Relaxed structures: YSn3

Films of YSn3 with (111) faces were cut to different thicknesses. Each has the bulk's composition, and bare surfaces. The in-plane lattice was held at the bulk's, and all atoms relaxed.

The (111) surface of YSn3 (Pm-3m), 5.3 Å film, relaxed in LDA (VASP):
8
Lattice="6.5093 0 0 -3.2547 5.6372 0 0 0 15.6574" pbc="T T F"
Sn 0 1.821 6.441
Sn -1.677 4.727 6.441
Sn 1.677 4.727 6.441
Y 3.255 1.879 6.618
Y 0 3.758 9.039
Sn 1.577 0.911 9.217
Sn 4.932 0.911 9.217
Sn 3.255 3.816 9.217

The (111) surface of YSn3 (Pm-3m), 10.6 Å film, relaxed in LDA (VASP):
16
Lattice="6.5093 0 0 -3.2547 5.6372 0 0 0 20.9722" pbc="T T F"
Sn 0 1.936 6.425
Sn -1.578 4.669 6.425
Sn 1.578 4.669 6.425
Y 3.255 1.879 6.736
Sn 1.595 0.921 9.126
Sn 4.914 0.921 9.126
Sn 3.255 3.796 9.126
Y 0 3.758 9.288
Y 0 0 11.685
Sn -1.595 2.837 11.847
Sn 1.595 2.837 11.847
Sn 0 5.6 11.847
Y 3.255 1.879 14.236
Sn 0 1.822 14.547
Sn -1.676 4.726 14.547
Sn 1.676 4.726 14.547
